Computed properties of Lu2YN3 (Immm)

Lu2YN3 was built from Sc2InN3 (Immm; itself made from ScN by substitution) by replacing In by Y, then replacing Sc by Lu.

Our DFT code relaxed the cell in PBE, with our DFT code's soft PAW datasets, plane waves to 420 eV, Gaussian smearing of 0.02 eV. That geometry also served for the hybrid HSE06 (our DFT code). A copy was also relaxed with the machine-learned potential SevenNet-0 and r2SCAN (our DFT code).

Computing times, on virtual CPUs of a shared Intel Xeon (Granite Rapids) server
Method | k-points | One run
PBE (our DFT code) | 8×8×8 | 70 s on 1 CPU
r2SCAN (our DFT code) | 8×8×8 | 54 s on 1 CPU
HSE06 (our DFT code) | 5×5×5 | 2.6 min on 2 CPUs
SevenNet-0 | n/a | under 1 s on 1 CPU
One run is the wall time to compute the 6-atom cell from scratch, at fixed geometry with those k-points, plus any analysis of its bands, orbitals and charges, which differs between methods.

data_Lu2YN3
_symmetry_space_group_name_H-M 'Immm'
_symmetry_Int_Tables_number 71
_cell_length_a 3.401
_cell_length_b 4.813
_cell_length_c 10.207
_cell_angle_alpha 90
_cell_angle_beta 90
_cell_angle_gamma 90
loop_
_atom_site_label
_atom_site_fract_x
_atom_site_fract_y
_atom_site_fract_z
N1 0 0.5 0.1702
N2 0.5 0 0
Lu1 0 0 0.1671
Y1 0 0 0.5

Y has 6 N at 2.41 to 2.43 Å; Lu has 6 N at 2.38 to 2.41 Å.

At 0 K, PBE finds no imaginary vibration at the zone centre.

Property | PBE | HSE06 | SevenNet-0 | r2SCAN
Band gap (eV) | 0.00 | 0.98 | n/a | 0.34
Formation energy (eV/atom) | −1.729 | n/a | −1.855 | −2.037
Volume per atom (Å³) | 13.92 | n/a | 13.92 | 13.75
Bulk modulus (GPa) | 165 | n/a | 157 | 180
Harmonic-mean hole mass (m_e) | n/a | n/a | n/a | 0.36
Shear modulus (GPa) | 133 | n/a | 103 | 145
Highest TO phonon at Γ (cm⁻¹) | 498 | n/a | 481 | 521

It has no band gap in PBE. In VASP, PBE gives a band gap of 0.22 eV.